Crystal record: Ca2CuNi2O5 (Cmmm)

The starting structure is that of Sr2Cu3O5 (Cmmm), with the Cu on one of its sites replaced by Ni, and Sr replaced by Ca.

VASP relaxed the atoms and the lattice in PBE+U, with PBE PAW potentials (O, Ca_pv, Ni_pv, Cu), a 520 eV cutoff, Gaussian smearing of 0.05 eV, U = 6.2 eV on Ni d and 6×4×6 k-points along the computed cell's own vectors. r2SCAN was run once at that geometry, with no U, from the same starting spins. The spins are collinear and spin–orbit coupling is left out, so no moment has an orbital part. An atom's moment is the part within a sphere round it, so the atoms' moments needn't add up to the cell's. In a test, such moments on V to Ni lay typically 0.2 to 0.4 μB from measured ordered moments. In a test, a search of spin orders like the one below ended with antiparallel spins for three in four known antiferromagnets, and with parallel ones for seven in eight ferromagnets.

Computing times, on virtual CPUs of a shared server
Method | k-points | Work | Runs | Total CPU time
PBE+U (VASP) | 6×4×6 | 1 cell of 20 atoms, relaxed | 24 | 41 h
r2SCAN (VASP) | 6×4×6 | 1 cell of 20 atoms, fixed geometry | 1 | 2.7 h
A total includes any relaxation, mostly from another method's geometry, and further runs for band edges, spin states, other properties or references, whose cells and meshes can differ.

In a metal, r2SCAN tends to overstate moments. The PBE+U formation energy is against the pure elements, each relaxed by the same method but with no U on Ni. It includes the fitted corrections of Wang et al. (2021) that the Materials Project uses: −0.687 eV for each O and −2.541 eV for each Ni. In a test on known compounds, such values lay typically 0.05 eV per atom from measured enthalpies, and over 0.18 in one case of ten. It doesn't show whether the crystal is stable against other compounds.

Net spin moment of the 20-atom cell: PBE+U gives 0.00 μB, r2SCAN gives 0.00 μB
Formation energy: PBE+U gives −1.854 eV/atom
Volume: PBE+U gives 12.32 Å³ per atom

In PBE+U the state given has antiparallel spins that cancel, and no gap or one of under 0.1 eV. Its spins started with sizes of 3 μB on Ni. The cell was doubled to hold this order. The crystal was first relaxed from a start with parallel spins, and two other patterns of signs were then tried at that geometry. The lower lay 446 meV per atom of Ni below the first state, so it was relaxed in its turn and is the one given. The first had parallel spins, with a net moment of 8.00 μB for this cell. An order that wasn't tried may lie lower. The same was done from low starting moments on Ni, which ended 75 meV per atom higher, with no moment on Ni. The relaxation kept the symmetry of the atoms and their starting spins. Any distortions of under 0.02 Å were then averaged out.

The crystal is orthorhombic (Cmmm). Its 20-atom cell in extended XYZ format, in Å:
20
Lattice="3.8797 0 0 0 0 6.4407 -1.9399 -9.8572 0" pbc="T T T"
O 0 -5.938 0
O 1.94 -3.92 0
O 0 -1.935 0
O 1.94 -7.922 0
O 1.94 0 0
O 0 -5.938 3.22
O 1.94 -3.92 3.22
O 0 -1.935 3.22
O 1.94 -7.922 3.22
O 1.94 0 3.22
Ca 0 -7.976 4.831
Ca 1.94 -1.881 4.831
Ca 0 -7.976 1.61
Ca 1.94 -1.881 1.61
Ni 1.94 -5.934 0
Ni 0 -3.923 0
Ni 1.94 -5.934 3.22
Ni 0 -3.923 3.22
Cu 0 0 0
Cu 0 0 3.22

Spin moments in μB, in the same order of atoms:
PBE+U: 0.06 −0.06 0.00 0.00 0.00 −0.06 0.06 0.00 0.00 0.00 0.00 0.00 0.00 0.00 1.75 −1.75 −1.75 1.75 0.00 0.00
r2SCAN: 0.12 −0.12 0.02 −0.02 0.00 −0.12 0.12 −0.02 0.02 0.00 0.00 0.00 0.00 0.00 1.39 −1.39 −1.39 1.39 0.00 0.00